Hf5SiN8 (F-43m)

Hf5SiN8 was built from Ge5SiN8 (F-43m; itself made from Ge3N4 by substitution) by replacing Ge by Hf.

How was it computed?
We optimised the atoms and lattice with plane-wave PBEsol in VASP, keeping the symmetry. We then ran the hybrid PBE0@PBE (GPAW) on the result. For comparison we relaxed it with the machine-learned potential PET-OMAD-S.

Computing times, on virtual CPUs of a shared server
Method | k-points | One run
PBEsol (VASP) | 5×5×5 | not given
SCAN (VASP) | 5×5×5 | not given
PBE0@PBE (GPAW) | 3×3×3 | 3.4 min on 4 CPUs
PET-OMAD-S | n/a | under 1 s on 1 CPU
One run is the wall time to compute the 14-atom cell from scratch, at fixed geometry with those k-points, plus any analysis of its bands, orbitals and charges, which differs between methods.

The PBE0@PBE k-mesh misses a band edge, which was reached by a step of 0.12 eV along the PBEsol bands.

What does the calculation predict?
Property | Method and value
Band gap (eV) | PBEsol gives 0.97, PBE0@PBE gives 2.86
Formation energy (eV/atom) | PBEsol gives −1.603, PET-OMAD-S gives −1.591
Volume per atom (Å³) | PBEsol gives 12.17, PET-OMAD-S gives 12.19
Bulk modulus (GPa) | PBEsol gives 238, PET-OMAD-S gives 228
Harmonic-mean electron mass (m_e) | PBEsol gives 0.268
Harmonic-mean hole mass (m_e) | PBEsol gives 0.70

In PBEsol the gap is indirect; the valence edge is mainly N p; the conduction edge is mainly Hf d. Local-orbital LDA in the program SIESTA disagrees on the formation energy, giving −2.040 eV/atom.

What is known of its stability?
At 0 K, PBEsol finds no imaginary vibration at the zone centre.

Where are the atoms?
{"space_group": "F-43m (No. 216)", "abc_angstrom": [8.8, 8.8, 8.8], "angles": [90, 90, 90], "sites": [["N", "16e", 0.1288, 0.1288, 0.8712], ["N", "16e", 0.1341, 0.1341, 0.3659], ["Si", "4d", 0.25, 0.25, 0.75], ["Hf", "16e", 0.1253, 0.1253, 0.1253], ["Hf", "4b", 0, 0, 0.5]]}